Crystal record: MgHgPb2P4 (I-4)

MgHgPb2P4 was built from MgHgSi2P4 (I-4) by replacing Si by Pb.

Our DFT code relaxed the cell in r2SCAN, with our DFT code's soft PAW datasets, plane waves to 500 eV, Gaussian smearing of 0.02 eV. A copy was also relaxed with the hybrid HSE06 (our DFT code) and PBEsol (our DFT code).

Computing times, on virtual CPUs of a shared Intel Xeon server
Method | k-points | One run
r2SCAN (our DFT code) | 7×7×7 | 2.5 min on 1 CPU
PBEsol (our DFT code) | 7×7×7 | 2.9 min on 1 CPU
HLE17 (VASP) | 7×7×7 | not given
r2SCAN0 (VASP) | 3×3×3 | not given
HSE06 (our DFT code) | 3×3×3 | 77 s on 1 CPU
One run is the wall time to compute the 8-atom cell from scratch, at fixed geometry with those k-points, plus any analysis of its bands, orbitals and charges, which differs between methods. Semilocal runs correct the energies, forces and stresses of r2SCAN0 (VASP) and HSE06 (our DFT code) for a coarse k-mesh, and a single run's time leaves them out.

Spin-orbit coupling is left out of the properties listed below, though the crystal holds Hg and Pb. The formation energy's elemental references include orthorhombic P. The HSE06 k-mesh is coarse, which can put its gap about 0.1 eV off.

The crystal is tetragonal, I-4 (No. 82), with a = 5.988 Å, c = 11.931 Å. Its sites are Mg 2a (0, 0, 0); Pb 2b (0, 0, 1/2), 2c (0, 1/2, 1/4); P 8g (0.260, 0.252, 0.3758); Hg 2d (1/2, 0, 1/4). Mg has 4 P at 2.54 Å; Hg has 4 P at 2.57 Å.

Band gap (eV): r2SCAN gives 0.00, HSE06 gives 0.32, PBEsol gives 0.00
Formation energy (eV/atom): r2SCAN gives −0.030, HSE06 gives −0.002, PBEsol gives 0.063
Volume per atom (Å³): r2SCAN gives 26.74, HSE06 gives 26.47, PBEsol gives 26.35
Bulk modulus (GPa): r2SCAN gives 56, PBEsol gives 55
Harmonic-mean electron mass (m_e): HSE06 gives 0.029
Harmonic-mean hole mass (m_e): HSE06 gives 0.08

It has no band gap in r2SCAN. r2SCAN0 typically makes a semiconductor's gap 0.7 eV too wide. The hybrid r2SCAN0 in the program VASP disagrees on the band gap, giving 1.12 eV.

At 0 K, PBEsol finds no imaginary vibration at the zone centre.